Relaxed structures: Pb2BiTaO6

In Pb2BiTaO6, every Pb atom was replaced by Sr, Sn or Ba. Each began in the structure of Pb2BiTaO6, and the atoms and the lattice relaxed within its symmetry.

Sr2BiTaO6 (Pmm2), unstable to distortion according to a learned potential, relaxed in rev-vdW-DF2 (VASP):
{"group": "Pmm2", "cell": {"a": 3.984, "b": 7.761, "c": 5.446}, "sites": [["Bi", "1d", 0.5, 0.5, 0.3927], ["O", "1a", 0, 0, 0.4242], ["O", "1b", 0, 0.5, 0.5696], ["O", "1c", 0.5, 0, 0.0444], ["O", "1d", 0.5, 0.5, 0.9831], ["O", "2h", 0.5, 0.2148, 0.5616], ["Sr", "2g", 0, 0.2602, 0.8462], ["Ta", "1c", 0.5, 0, 0.3901]]}

Sn2BiTaO6 (Pmm2), unstable to distortion according to a learned potential, relaxed in rev-vdW-DF2 (VASP):
{"group": "Pmm2", "cell": {"a": 3.887, "b": 7.977, "c": 5.344}, "sites": [["Bi", "1d", 0.5, 0.5, 0.3557], ["O", "1a", 0, 0, 0.513], ["O", "1b", 0, 0.5, 0.5673], ["O", "1c", 0.5, 0, 0.0843], ["O", "1d", 0.5, 0.5, 0.9361], ["O", "2h", 0.5, 0.2335, 0.5491], ["Sn", "2g", 0, 0.2804, 0.8225], ["Ta", "1c", 0.5, 0, 0.42]]}

Ba2BiTaO6 (Pmm2), relaxed in rev-vdW-DF2 (VASP):
{"group": "Pmm2", "cell": {"a": 4.074, "b": 7.988, "c": 5.427}, "sites": [["Ba", "2g", 0, 0.2536, 0.8688], ["Bi", "1d", 0.5, 0.5, 0.4044], ["O", "1a", 0, 0, 0.4053], ["O", "1b", 0, 0.5, 0.5684], ["O", "1c", 0.5, 0, 0.0364], ["O", "1d", 0.5, 0.5, 0.9963], ["O", "2h", 0.5, 0.2118, 0.5445], ["Ta", "1c", 0.5, 0, 0.3822]]}

Ba2BiTaO6 (Pmm2), held on the lattice of Pb2BiTaO6, relaxed in rev-vdW-DF2 (VASP):
{"group": "Pmm2", "cell": {"a": 3.941, "b": 7.972, "c": 5.398}, "sites": [["Ba", "2g", 0, 0.2542, 0.8744], ["Bi", "1d", 0.5, 0.5, 0.4014], ["O", "1a", 0, 0, 0.4111], ["O", "1b", 0, 0.5, 0.5782], ["O", "1c", 0.5, 0, 0.0324], ["O", "1d", 0.5, 0.5, 0.9887], ["O", "2h", 0.5, 0.2142, 0.5392], ["Ta", "1c", 0.5, 0, 0.3806]]}
